Relaxed structures: ZrSeTe

A uniaxial stress strained a sheet of ZrSeTe in its plane, at right angles to a shortest lattice vector. Positive strain is tensile. The atoms and the rest of the lattice relaxed, so that the only stress is the imposed one.

A sheet of ZrSeTe, relaxed in PBEsol (GPAW):
3
Lattice="0 3.8016 0 -3.2923 -1.9008 0 0 0 16.4263" pbc="T T F"
Se -1.097 1.901 6.527
Zr 0 0 8.018
Te -2.195 0 9.91

A sheet of ZrSeTe, relaxed in LDA (VASP):
3
Lattice="0 3.7765 0 -3.2706 -1.8883 0 0 0 16.4263" pbc="T T F"
Se -1.09 1.888 6.53
Zr 0 0 8.016
Te -2.18 0 9.908

A sheet of ZrSeTe, -2% uniaxial strain in its plane, at right angles to a shortest lattice vector, relaxed in PBEsol (GPAW):
3
Lattice="0 3.8124 0 -3.2266 -1.9062 0 0 0 16.4263" pbc="T T F"
Se -1.058 1.906 6.508
Zr -0.004 0 8.018
Te -2.165 0 9.928

A sheet of ZrSeTe, -2% uniaxial strain in its plane, at right angles to a shortest lattice vector, relaxed in LDA (VASP):
3
Lattice="0 3.7904 0 -3.2055 -1.8952 0 0 0 16.4263" pbc="T T F"
Se -1.05 1.895 6.512
Zr -0.005 0 8.016
Te -2.151 0 9.926

A sheet of ZrSeTe, -1% uniaxial strain in its plane, at right angles to a shortest lattice vector, relaxed in PBEsol (GPAW):
3
Lattice="0 3.8069 0 -3.2595 -1.9034 0 0 0 16.4263" pbc="T T F"
Se -1.078 1.903 6.517
Zr -0.001 0 8.018
Te -2.18 0 9.919

A sheet of ZrSeTe, -1% uniaxial strain in its plane, at right angles to a shortest lattice vector, relaxed in LDA (VASP):
3
Lattice="0 3.7823 0 -3.2382 -1.8912 0 0 0 16.4263" pbc="T T F"
Se -1.071 1.891 6.521
Zr -0.002 0 8.016
Te -2.166 0 9.918

A sheet of ZrSeTe, +1% uniaxial strain in its plane, at right angles to a shortest lattice vector, relaxed in PBEsol (GPAW):
3
Lattice="0 3.795 0 -3.3254 -1.8975 0 0 0 16.4263" pbc="T T F"
Se -1.117 1.897 6.535
Zr 0 0 8.018
Te -2.209 0 9.901

A sheet of ZrSeTe, +1% uniaxial strain in its plane, at right angles to a shortest lattice vector, relaxed in LDA (VASP):
3
Lattice="0 3.7701 0 -3.3036 -1.8851 0 0 0 16.4263" pbc="T T F"
Se -1.11 1.885 6.54
Zr 0 0 8.015
Te -2.194 0 9.899

A sheet of ZrSeTe, +2% uniaxial strain in its plane, at right angles to a shortest lattice vector, relaxed in PBEsol (GPAW):
3
Lattice="0 3.7855 0 -3.3583 -1.8928 0 0 0 16.4263" pbc="T T F"
Se -1.136 1.893 6.542
Zr -3.355 1.893 8.017
Te -2.226 0 9.895

A sheet of ZrSeTe, +2% uniaxial strain in its plane, at right angles to a shortest lattice vector, relaxed in LDA (VASP):
3
Lattice="0 3.7616 0 -3.3363 -1.8808 0 0 0 16.4263" pbc="T T F"
Se -1.129 1.881 6.548
Zr -3.333 1.881 8.015
Te -2.21 0 9.892

A sheet of ZrSeTe, +2% uniaxial strain in its plane, at right angles to a shortest lattice vector, other dimensions held, relaxed in PBEsol (GPAW):
3
Lattice="0 3.8018 0 -3.3583 -1.9009 0 0 0 16.4263" pbc="T T F"
Se -1.132 1.901 6.547
Zr -0.001 0 8.017
Te -2.225 0 9.89

A sheet of ZrSeTe, +2% uniaxial strain in its plane, at right angles to a shortest lattice vector, other dimensions held, relaxed in LDA (VASP):
3
Lattice="0 3.7769 0 -3.3363 -1.8885 0 0 0 16.4263" pbc="T T F"
Se -1.126 1.888 6.552
Zr -3.334 1.888 8.015
Te -2.212 0 9.888
